Relaxed structures: GdTaO4

Films of GdTaO4 with (110) faces were cut to different thicknesses. Each has the bulk's composition, and bare surfaces. The in-plane lattice was held at the bulk's, and all atoms relaxed.

The (110) surface of GdTaO4 (C2/c), 4.8 Å film, spin-polarized, relaxed in PBEsol:
12
Lattice="5.0629 0 0 -2.2541 6.1208 0 0 0 16.5362" pbc="T T F"
O 0.317 3.105 6.422
Gd 4.005 1.307 6.757
O 2.59 5.339 7.009
O 0.121 5.876 7.413
Ta 1.221 4.114 7.694
O 2.516 2.581 7.807
O -0.262 1.205 8.73
Ta -1.221 5.793 8.842
O -0.121 4.031 9.123
O 2.473 4.568 9.528
Gd 3.312 2.48 9.779
O 1.937 0.682 10.114

The (110) surface of GdTaO4 (C2/c), 4.8 Å film, spin-polarized, relaxed in r2SCAN:
12
Lattice="5.0864 -0.0068 0 -2.2727 6.1654 0 0 0 16.5362" pbc="T T F"
O 0.308 3.132 6.407
Gd 4.002 1.298 6.748
O 2.563 5.358 6.991
O 0.096 5.916 7.42
Ta 1.216 4.127 7.677
O 2.511 2.603 7.818
O -0.252 1.206 8.719
Ta -1.229 5.847 8.859
O -0.11 4.058 9.117
O 2.51 4.61 9.545
Gd 3.343 2.505 9.788
O 1.951 0.677 10.129

The (110) surface of GdTaO4 (C2/c), 9.6 Å film, spin-polarized, relaxed in PBEsol:
24
Lattice="5.0629 0 0 -2.2541 6.1208 0 0 0 21.3454" pbc="T T F"
O 0.34 3.048 6.384
Gd 3.94 1.307 6.789
O 2.581 5.293 6.999
O 0.114 5.794 7.288
Ta 1.261 4.01 7.661
O 2.561 2.593 7.917
O -0.093 1.251 8.634
Ta -1.207 5.826 8.708
O 0.012 4.049 9.185
O 2.57 4.665 9.588
O 2.185 0.523 9.96
Gd 3.484 2.478 10.07
Gd 1.024 5.095 11.275
O 4.577 0.928 11.385
O 1.938 2.908 11.758
O -0.566 3.523 12.16
Ta 0.652 1.746 12.638
O 1.792 0.2 12.712
O 1.947 4.98 13.428
Ta 3.247 3.563 13.685
O 4.394 1.778 14.057
O 1.927 2.28 14.347
Gd 2.822 0.145 14.557
O -0.895 4.524 14.961

The (110) surface of GdTaO4 (C2/c), 9.6 Å film, spin-polarized, relaxed in r2SCAN:
24
Lattice="5.0864 -0.0068 0 -2.2727 6.1654 0 0 0 21.3454" pbc="T T F"
O 0.309 3.062 6.343
Gd 3.913 1.291 6.766
O 2.536 5.309 6.986
O 0.06 5.826 7.265
Ta 1.23 4.012 7.62
O 2.537 2.616 7.906
O -0.107 1.248 8.607
Ta -1.235 5.88 8.704
O 0.024 4.068 9.164
O 2.613 4.708 9.616
O 2.192 0.511 9.945
Gd 3.494 2.499 10.07
Gd 1.025 5.119 11.275
O 4.6 0.942 11.401
O 1.906 2.91 11.729
O -0.591 3.557 12.181
Ta 0.667 1.744 12.642
O 1.812 0.211 12.738
O 1.982 5.002 13.44
Ta 3.289 3.606 13.726
O -0.628 1.798 14.08
O 1.983 2.309 14.359
Gd 2.879 0.161 14.579
O -0.877 4.563 15.002

The (110) surface of GdTaO4 (C2/c), 14.4 Å film, spin-polarized, relaxed in PBEsol:
36
Lattice="5.0629 0 0 -2.2541 6.1208 0 0 0 26.1546" pbc="T T F"
O 0.336 3.054 6.382
Gd 3.942 1.308 6.782
O 2.582 5.293 6.999
O 0.115 5.803 7.302
Ta 1.26 4.011 7.661
O 2.559 2.591 7.908
O -0.094 1.25 8.629
Ta -1.214 5.819 8.714
O 0 4.049 9.175
O 2.553 4.657 9.587
O 2.158 0.517 9.993
Gd 3.493 2.472 10.056
Gd 0.999 5.092 11.299
O 4.6 0.903 11.355
O 1.958 2.868 11.78
O -0.57 3.484 12.055
Ta 0.707 1.627 12.607
O 1.866 0.183 12.816
O 2.087 5.055 13.338
Ta 3.247 3.611 13.548
O -0.54 1.754 14.099
O 1.996 2.37 14.375
O -0.646 4.335 14.8
Gd 2.954 0.146 14.855
Gd 0.46 2.766 16.098
O 1.795 4.721 16.162
O 1.4 0.581 16.568
O 3.954 1.189 16.98
Ta 2.913 5.54 17.44
O -1.015 3.988 17.526
O 1.395 2.647 18.246
Ta 2.693 1.227 18.493
O 1.585 5.556 18.853
O -0.882 6.066 19.156
Gd 0.012 3.93 19.372
O 3.617 2.184 19.772

The (110) surface of GdTaO4 (C2/c), 14.4 Å film, spin-polarized, relaxed in r2SCAN:
36
Lattice="5.0864 -0.0068 0 -2.2727 6.1654 0 0 0 26.1546" pbc="T T F"
O 0.293 3.065 6.329
Gd 3.903 1.29 6.745
O 2.525 5.306 6.971
O 0.049 5.833 7.266
Ta 1.218 4.011 7.608
O 2.521 2.609 7.882
O -0.122 1.243 8.589
Ta -1.256 5.869 8.696
O -0.003 4.064 9.139
O 2.578 4.695 9.596
O 2.151 0.503 9.963
Gd 3.49 2.489 10.041
O 4.615 0.913 11.35
Gd 0.989 5.117 11.286
O 1.935 2.874 11.768
O -0.603 3.515 12.053
Ta 0.704 1.624 12.599
O 1.869 0.192 12.818
O 2.095 5.077 13.337
Ta 3.26 3.644 13.556
O -0.519 1.76 14.101
O 2.03 2.394 14.386
O -0.65 4.355 14.805
Gd 2.975 0.151 14.868
Gd 0.474 2.779 16.113
O 1.814 4.765 16.192
O 1.386 0.574 16.559
O 3.968 1.204 17.015
Ta 2.948 5.565 17.458
O -0.999 4.032 17.566
O 1.443 2.659 18.272
Ta 2.747 1.257 18.547
O 1.643 5.601 18.888
O -0.833 6.128 19.184
Gd 0.062 3.979 19.41
O 3.671 2.203 19.826
